Relaxed structures: MoRh2

Films of MoRh2 with (001) faces were cut to different thicknesses. Each has the bulk's composition, and bare surfaces. Indices refer to the conventional cell of the ordered crystal (Pnma). On the hexagonal axes of the simpler crystal in which Mo and Rh aren't told apart, (001) is of the type {11-20}. The in-plane lattice was held at the bulk's, and all atoms relaxed.

The (001) surface of MoRh2 (Pnma), 4.1 Å film, relaxed in r2SCAN:
6
Lattice="4.7513 0 0 0 4.3402 0 0 0 15.8017" pbc="T T F"
Rh 4.155 3.255 6.506
Mo 0.704 1.085 6.822
Rh 3.07 1.085 7.814
Rh 1.681 3.255 7.988
Mo 4.048 3.255 8.979
Rh 0.596 1.085 9.296

The (001) surface of MoRh2 (Pnma), 4.1 Å film, relaxed in PBEsol:
6
Lattice="4.7239 0 0 0 4.32 0 0 0 15.8017" pbc="T T F"
Rh 4.106 3.24 6.523
Mo 0.707 1.08 6.808
Rh 3.063 1.08 7.837
Rh 1.661 3.24 7.965
Mo 4.017 3.24 8.994
Rh 0.618 1.08 9.279

The (001) surface of MoRh2 (Pnma), 8.2 Å film, relaxed in r2SCAN:
12
Lattice="4.7513 0 0 0 4.3402 0 0 0 19.9117" pbc="T T F"
Rh 4.107 3.255 6.494
Mo 0.691 1.085 6.779
Rh 3.135 1.085 7.816
Rh 1.63 3.255 7.963
Mo 3.954 3.255 9.126
Rh 0.737 1.085 9.294
Rh 3.113 1.085 10.618
Mo 1.579 3.255 10.785
Rh 4.006 3.255 11.949
Rh 0.759 1.085 12.096
Mo 3.066 1.085 13.133
Rh 1.732 3.255 13.418

The (001) surface of MoRh2 (Pnma), 8.2 Å film, relaxed in PBEsol:
12
Lattice="4.7239 0 0 0 4.32 0 0 0 19.9117" pbc="T T F"
Rh 4.06 3.24 6.525
Mo 0.696 1.08 6.779
Rh 3.118 1.08 7.836
Rh 1.617 3.24 7.961
Mo 3.935 3.24 9.144
Rh 0.747 1.08 9.294
Rh 3.109 1.08 10.617
Mo 1.573 3.24 10.768
Rh 3.979 3.24 11.95
Rh 0.756 1.08 12.075
Mo 3.058 1.08 13.133
Rh 1.698 3.24 13.386

The (001) surface of MoRh2 (Pnma), 12.3 Å film, relaxed in r2SCAN:
18
Lattice="4.7513 0 0 0 4.3402 0 0 0 24.0217" pbc="T T F"
Rh 4.119 3.255 6.482
Mo 0.708 1.085 6.756
Rh 3.145 1.085 7.798
Rh 1.629 3.255 7.962
Mo 3.95 3.255 9.129
Rh 0.752 1.085 9.29
Rh 3.135 1.085 10.614
Mo 1.581 3.255 10.747
Rh 3.97 3.255 11.954
Rh 0.781 1.085 12.068
Mo 3.17 1.085 13.274
Rh 1.617 3.255 13.408
Rh 4 3.255 14.732
Mo 0.801 1.085 14.893
Rh 3.122 1.085 16.06
Rh 1.606 3.255 16.224
Mo 4.043 3.255 17.265
Rh 0.632 1.085 17.54

The (001) surface of MoRh2 (Pnma), 12.3 Å film, relaxed in PBEsol:
18
Lattice="4.7239 0 0 0 4.32 0 0 0 24.0217" pbc="T T F"
Rh 4.066 3.24 6.524
Mo 0.707 1.08 6.769
Rh 3.124 1.08 7.828
Rh 1.613 3.24 7.97
Mo 3.926 3.24 9.155
Rh 0.755 1.08 9.302
Rh 3.124 1.08 10.624
Mo 1.574 3.24 10.742
Rh 3.946 3.24 11.961
Rh 0.778 1.08 12.06
Mo 3.15 1.08 13.279
Rh 1.599 3.24 13.397
Rh 3.969 3.24 14.72
Mo 0.798 1.08 14.867
Rh 3.111 1.08 16.052
Rh 1.6 3.24 16.193
Mo 4.016 3.24 17.252
Rh 0.658 1.08 17.498

The (001) surface of MoRh2 (Pnma), 16.4 Å film, relaxed in r2SCAN:
24
Lattice="4.7513 0 0 0 4.3402 0 0 0 28.1316" pbc="T T F"
Rh 4.11 3.255 6.469
Mo 0.702 1.085 6.747
Rh 3.14 1.085 7.79
Rh 1.622 3.255 7.95
Mo 3.942 3.255 9.119
Rh 0.744 1.085 9.282
Rh 3.129 1.085 10.603
Mo 1.577 3.255 10.731
Rh 3.967 3.255 11.941
Rh 0.785 1.085 12.06
Mo 3.177 1.085 13.279
Rh 1.612 3.255 13.406
Rh 3.988 3.255 14.726
Mo 0.802 1.085 14.853
Rh 3.161 1.085 16.072
Rh 1.591 3.255 16.19
Mo 3.953 3.255 17.401
Rh 0.753 1.085 17.529
Rh 3.119 1.085 18.849
Mo 1.567 3.255 19.013
Rh 3.997 3.255 20.182
Rh 0.765 1.085 20.342
Mo 3.078 1.085 21.385
Rh 1.735 3.255 21.662

The (001) surface of MoRh2 (Pnma), 16.4 Å film, relaxed in PBEsol:
24
Lattice="4.7239 0 0 0 4.32 0 0 0 28.1316" pbc="T T F"
Rh 4.061 3.24 6.522
Mo 0.704 1.08 6.77
Rh 3.122 1.08 7.831
Rh 1.608 3.24 7.969
Mo 3.922 3.24 9.156
Rh 0.75 1.08 9.305
Rh 3.121 1.08 10.623
Mo 1.571 3.24 10.737
Rh 3.944 3.24 11.96
Rh 0.783 1.08 12.063
Mo 3.158 1.08 13.292
Rh 1.598 3.24 13.406
Rh 3.96 3.24 14.725
Mo 0.796 1.08 14.84
Rh 3.145 1.08 16.069
Rh 1.582 3.24 16.172
Mo 3.933 3.24 17.394
Rh 0.759 1.08 17.508
Rh 3.112 1.08 18.827
Mo 1.56 3.24 18.976
Rh 3.97 3.24 20.163
Rh 0.76 1.08 20.3
Mo 3.066 1.08 21.361
Rh 1.699 3.24 21.61
